Relaxed structures: La2YLuO6

Films of La2YLuO6 with (11-20) faces were cut to different thicknesses. Each has the bulk's composition, and bare surfaces. The in-plane lattice was held at the bulk's, and all atoms relaxed.

La2YLuO6 (P3m1), relaxed in PBEsol (VASP):
{"group": "P3m1", "cell": {"a": 3.764, "c": 11.782}, "sites": [["La", "1c", "2/3", "1/3", 0.388], ["La", "1c", "2/3", "1/3", 0.8833], ["Lu", "1b", "1/3", "2/3", 0.6313], ["O", "1a", 0, 0, 0.5032], ["O", "1a", 0, 0, 0.9989], ["O", "1b", "1/3", "2/3", 0.3181], ["O", "1b", "1/3", "2/3", 0.8136], ["O", "1c", "2/3", "1/3", 0.1677], ["O", "1c", "2/3", "1/3", 0.6646], ["Y", "1b", "1/3", "2/3", 0.1314]]}

The (11-20) surface of La2YLuO6 (P3m1), 3.8 Å film, relaxed in PBEsol (VASP):
20
Lattice="11.7826 0 0 0 6.5191 0 0 0 14.8819" pbc="T T F"
O 3.805 5.495 6.181
O 9.664 5.521 6.207
La 1.541 5.488 6.441
La 7.393 5.505 6.435
O 2.263 1.147 6.682
O 8.092 1.15 6.686
O 5.7 2.969 6.896
O 11.65 3.042 6.921
Lu 4.405 1.126 7.037
Y 10.292 1.154 6.968
Lu 4.405 4.385 7.845
Y 10.292 4.413 7.914
O 5.7 6.228 7.986
O 11.65 6.301 7.96
O 2.263 4.406 8.2
O 8.092 4.41 8.196
La 1.541 2.229 8.441
La 7.393 2.245 8.447
O 3.805 2.235 8.701
O 9.664 2.261 8.674

The (11-20) surface of La2YLuO6 (P3m1), 5.6 Å film, relaxed in PBEsol (VASP):
30
Lattice="11.7826 0 0 0 6.5191 0 0 0 16.7639" pbc="T T F"
O 1.964 1.008 6.124
O 8.016 1.239 6.189
Lu 4.037 1.236 6.487
Y 10.113 1.395 6.458
La 1.653 5.294 6.532
La 7.577 5.57 6.53
O 4.036 5.665 6.542
O 9.864 5.799 6.578
O 11.631 3.263 6.835
O 5.424 2.974 6.939
O 3.454 1.444 8.382
La 1.207 1.996 8.382
O 9.674 1.991 8.382
La 7.1 2.162 8.382
O 2.447 4.136 8.382
O 8.208 4.341 8.382
Y 10.461 4.45 8.382
Lu 4.568 4.471 8.382
O 0.487 6.118 8.382
O 6.395 6.314 8.382
O 5.424 2.974 9.825
O 11.631 3.263 9.929
La 1.653 5.294 10.232
La 7.577 5.57 10.234
O 4.036 5.665 10.222
O 9.864 5.799 10.186
Lu 4.037 1.236 10.277
Y 10.113 1.395 10.306
O 1.964 1.008 10.64
O 8.016 1.239 10.575

The (11-20) surface of La2YLuO6 (P3m1), 7.5 Å film, relaxed in PBEsol (VASP):
40
Lattice="11.7826 0 0 0 6.5191 0 0 0 18.6458" pbc="T T F"
O 9.719 5.548 6.325
La 1.615 5.533 6.36
O 3.915 5.536 6.4
La 7.425 5.576 6.368
O 2.293 1.147 6.512
O 8.13 1.18 6.482
Y 10.275 1.155 6.849
O 11.538 3.007 6.847
O 5.579 2.961 6.88
Lu 4.399 1.132 6.97
O 2.128 4.321 8.123
Lu 4.322 4.31 8.094
O 7.989 4.379 8.126
Y 10.239 4.369 8.066
O 0.09 6.45 8.06
O 5.979 6.51 8.137
La 1.38 2.129 8.387
La 7.277 2.172 8.401
O 3.813 2.139 8.715
O 9.723 2.154 8.659
O 3.813 5.398 9.931
O 9.723 5.414 9.987
La 7.277 5.432 10.244
La 1.38 5.388 10.258
O 2.128 1.061 10.523
O 7.989 1.12 10.52
O 5.979 3.251 10.508
Lu 4.322 1.05 10.551
Y 10.239 1.109 10.58
O 0.09 3.19 10.586
Lu 4.399 4.392 11.676
Y 10.275 4.415 11.797
O 5.579 6.221 11.766
O 11.538 6.267 11.799
O 2.293 4.406 12.134
O 3.915 2.277 12.245
O 8.13 4.44 12.163
La 1.615 2.274 12.286
La 7.425 2.316 12.278
O 9.719 2.289 12.321
